Relaxed structures: SnSi3Ge4

In SnSi3Ge4, every Sn atom was replaced by Zr or Pb. Each began in the structure of SnSi3Ge4, and the atoms and the lattice relaxed within its symmetry.

ZrSi3Ge4 (P3m1), unstable to distortion according to a learned potential, relaxed in PBE (Quantum ESPRESSO):
{"group": "P3m1", "cell": {"a": 3.987, "c": 13.743}, "sites": [["Ge", "1a", 0, 0, 0.3651], ["Ge", "1b", "1/3", "2/3", 0.0723], ["Ge", "1b", "1/3", "2/3", 0.8925], ["Ge", "1c", "2/3", "1/3", 0.83], ["Si", "1b", "1/3", "2/3", 0.4257], ["Si", "1b", "1/3", "2/3", 0.598], ["Si", "1c", "2/3", "1/3", 0.6516], ["Zr", "1a", 0, 0, 0.1648]]}

PbSi3Ge4 (P3m1), unstable to distortion according to a learned potential, relaxed in PBE (Quantum ESPRESSO):
{"group": "P3m1", "cell": {"a": 4.068, "c": 13.616}, "sites": [["Ge", "1a", 0, 0, 0.3686], ["Ge", "1b", "1/3", "2/3", 0.0733], ["Ge", "1b", "1/3", "2/3", 0.8921], ["Ge", "1c", "2/3", "1/3", 0.8301], ["Pb", "1a", 0, 0, 0.1647], ["Si", "1b", "1/3", "2/3", 0.424], ["Si", "1b", "1/3", "2/3", 0.5976], ["Si", "1c", "2/3", "1/3", 0.6496]]}
